Relaxed structures: Pd4GeSi

In Pd4GeSi at 6 GPa, every Pd atom was replaced by Ti or Pt. Each began in the structure of Pd4GeSi, and the atoms and the lattice relaxed at 6 GPa within its symmetry.

Ti4GeSi (P-6m2), at 6 GPa, relaxed in PBE (VASP):
{"group": "P-6m2", "cell": {"a": 4.416, "c": 5.276}, "sites": [["Ge", "1c", "1/3", "2/3", 0], ["Si", "1b", 0, 0, 0.5], ["Ti", "1a", 0, 0, 0], ["Ti", "1d", "1/3", "2/3", 0.5], ["Ti", "2i", "2/3", "1/3", 0.2531]]}

Pt4GeSi (P-6m2), at 6 GPa, relaxed in PBE (VASP):
{"group": "P-6m2", "cell": {"a": 4.152, "c": 6.056}, "sites": [["Ge", "1c", "1/3", "2/3", 0], ["Pt", "1a", 0, 0, 0], ["Pt", "1d", "1/3", "2/3", 0.5], ["Pt", "2i", "2/3", "1/3", 0.2553], ["Si", "1b", 0, 0, 0.5]]}
